Zr2TaNb3N2 (Imma)

Zr2TaNb3N2 was built from HfNb2N (P4/nmm) by replacing Hf by Zr, then replacing 25% of the Nb by Ta in an ordered pattern.

How was it computed?
Structure relaxed by r2SCAN in our DFT code. Relaxed separately: the hybrid HSE06 (our DFT code) and PBEsol (our DFT code).

Computing times, on virtual CPUs of a shared AMD EPYC server
Method | k-points | One run
r2SCAN (our DFT code) | 7×7×7 | 2.4 min on 1 CPU
r2SCAN (VASP) | 7×7×7 | not given
PBEsol (our DFT code) | 7×7×7 | 2.1 min on 1 CPU
r2SCAN+D3(BJ)-ATM (our DFT code) | 7×7×7 | 83 s on 1 CPU
HSE06 (our DFT code) | 7×7×7 | 78 s on 16 CPUs
One run is the wall time to compute the 16-atom cell from scratch, at fixed geometry with those k-points, plus any analysis of its bands, orbitals and charges, which differs between methods.

HSE06 tends to make a metal's bands too wide and its moments too large, so a GGA is often nearer to measurement. The density of states is a broadened average over interpolated bands, and can be 20% or more from the value at the Fermi level itself.

What does the calculation predict?
Property | r2SCAN | HSE06 | PBEsol
Formation energy (eV/atom) | −0.937 | −0.909 | −0.929
Volume per atom (Å³) | 15.39 | 15.25 | 15.00
Bulk modulus (GPa) | n/a | n/a | 210
Density of states within 0.4 eV of E_F (states/eV per atom) | 0.68 | 0.51 | 0.71
Shear modulus (GPa) | n/a | n/a | 73
Debye temperature from elasticity (K) | n/a | n/a | 381

It has no band gap in r2SCAN. It has none in HSE06 either.

What is known of its stability?
At 0 K, PBEsol finds no imaginary vibration at the zone centre.

Where are the atoms?
The crystal is orthorhombic (Imma). Its primitive cell in POSCAR format:
Zr2TaNb3N2
1.0
-3.3184 3.3184 0
-3.3167 -3.3167 0
3.3175 -0.0008 11.1833
N Nb Ta Zr
4 6 2 4
Direct
0.201 0.201 0.902
0.6999 0.6999 0.8998
0.3001 0.8001 0.1002
0.799 0.299 0.098
0.9627 0.9627 0.4254
0.4636 0.4636 0.4271
0.5364 0.0364 0.5729
0.0373 0.5373 0.5746
0.1061 0.1061 0.7122
0.8939 0.3939 0.2878
0.606 0.606 0.7119
0.394 0.894 0.2881
0.7994 0.7994 0.0989
0.2995 0.2995 0.099
0.7005 0.2005 0.901
0.2006 0.7006 0.9011